Orthorhombic Ti6MoCo5 from first principles

The starting structure is a calculated one from the Alexandria database (agm006067954).

Method
PBEsol: plane-wave DFT, gave the structure
MACE-MPA-0: machine-learned potential, relaxed for itself
r2SCAN: meta-GGA DFT, relaxed for itself

Computing times, on virtual CPUs of a shared AMD EPYC server
Method | k-points | One run
PBEsol | 8×8×8 | 89 s on 4 CPUs
r2SCAN | 8×8×8 | 69 s on 4 CPUs
MACE-MPA-0 | n/a | under 1 s on 1 CPU
PBEsol+DMFT (w2dynamics) | 8×8×8 | not given
One run is the wall time to compute the 12-atom cell from scratch, at fixed geometry with those k-points, plus any analysis of its bands, orbitals and charges, which differs between methods. DMFT's k-points and times are for primitive cells, which can have fewer atoms, and one run covers its bands and all the iterations of its loop.

Bulk Ti6MoCo5 was computed with parallel spins. At its relaxed geometry under PBEsol, the lower of two antiparallel starts ends within 15 meV per magnetic atom, so the true order is left open.

Structure
{"space_group": "Immm (No. 71)", "abc_angstrom": [4.19, 5.961, 12.561], "angles": [90, 90, 90], "sites": [["Ti", "4g", 0, 0.2549, 0], ["Ti", "8l", 0, 0.2475, 0.3317], ["Co", "2c", 0, 0, 0.5], ["Co", "4i", 0, 0, 0.1691], ["Co", "4j", 0, 0.5, 0.1692], ["Mo", "2b", 0.5, 0, 0]]}

Properties
Formation energy (eV/atom): PBEsol gives −0.386, MACE-MPA-0 gives −0.360
Spin moment per atom (μB): PBEsol gives 0.17, r2SCAN gives 0.25
Volume per atom (Å³): PBEsol gives 13.07, MACE-MPA-0 gives 13.62
Bulk modulus (GPa): PBEsol gives 186, MACE-MPA-0 gives 175

It has no band gap in PBEsol, and the states at the Fermi level are mainly Co d and Ti d. The force field EAM disagrees on the volume per atom, giving 14.74 Å³. The hybrid HSE06 in a DFT program has no result, as its electronic state failed the program's own checks. The hybrid HSEsol in a DFT program has no result, as its electronic state failed the program's own checks. Dynamical mean-field theory (PBEsol+DMFT in w2dynamics; U = 7.3 eV and J = 0.88 eV on Co d; U = 3.2 eV and J = 0.53 eV on Mo d; U = 3.7 eV and J = 0.57 eV on Ti d) describes the paramagnet at 600 K. Such results depend on U and J. The paramagnet is a Fermi liquid. It has a mass enhancement of 1.5 and no large unscreened d moment.

Stability
At 0 K, PBEsol finds no imaginary vibration at the zone centre.